Magnetic moments of LaCoSb (P63/mmc)

The starting structure is that of PrZnSn (P63/mmc), with Zn replaced by Co, Pr replaced by La, and Sn replaced by Sb.

VASP relaxed the atoms and the lattice in PBE, with PBE PAW potentials (Co, Sb, La), a 520 eV cutoff, Gaussian smearing of 0.1 eV and 7×7×2 k-points along the computed cell's own vectors. The spins are collinear and spin–orbit coupling is left out, so no moment has an orbital part. An atom's moment is the part within a sphere round it, so the atoms' moments needn't add up to the cell's. In a test, such moments on V to Ni lay typically 0.2 to 0.4 μB from measured ordered moments. In a test, a search of spin orders like the one below ended with antiparallel spins for three in four known antiferromagnets, and with parallel ones for seven in eight ferromagnets.

Computing times, on virtual CPUs of a shared server
Method | k-points | Work | Runs | Total CPU time
PBE (VASP) | 7×7×2 | 1 cell of 12 atoms, relaxed | 8 | 12 h
A total includes any relaxation, mostly from another method's geometry, and further runs for band edges, spin states, other properties or references, whose cells and meshes can differ.

The PBE formation energy is against the pure elements, each relaxed by the same method, and has no fitted corrections. In a test on known compounds, such values lay typically 0.05 eV per atom from measured enthalpies, and over 0.18 in one case of ten. It doesn't show whether the crystal is stable against other compounds.

The crystal is hexagonal (P63/mmc). Its 12-atom cell in JSON:
{"lattice_angstrom": [[4.4017, 0.0, 0.0], [-2.2009, 3.812, 0.0], [0.0, 0.0, 17.1017]], "species": ["Co", "Co", "Co", "Co", "Sb", "Sb", "Sb", "Sb", "La", "La", "La", "La"], "fractional": [[0.6667, 0.3333, 0.8728], [0.6667, 0.3333, 0.6272], [0.3333, 0.6667, 0.1272], [0.3333, 0.6667, 0.3728], [0.6667, 0.3333, 0.124], [0.6667, 0.3333, 0.376], [0.3333, 0.6667, 0.876], [0.3333, 0.6667, 0.624], [0.0, 0.0, 0.75], [0.0, 0.0, 0.25], [0.0, 0.0, 0.5], [0.0, 0.0, 0.0]]}

Spin moments in μB, in the same order of atoms:
PBE: 0.84 0.84 0.84 0.84 0.03 0.03 0.03 0.03 −0.05 −0.05 −0.06 −0.06

Property | Method and value
Net spin moment of the 12-atom cell | PBE gives 3.01 μB
Formation energy | PBE gives −0.630 eV/atom
Volume | PBE gives 23.91 Å³ per atom

In PBE the state given has parallel spins, and no gap or one of under 0.1 eV. Its spins started with sizes of 2.5 μB on Co. The crystal was first relaxed from a start with parallel spins, and two other patterns of signs were then tried at that geometry. The first state is the one given. The nearest other had antiparallel spins that cancel, and lay 11 meV per atom of Co above it. An order that wasn't tried may lie lower. The relaxation kept the symmetry of the atoms and their starting spins. Any distortions of under 0.02 Å were then averaged out.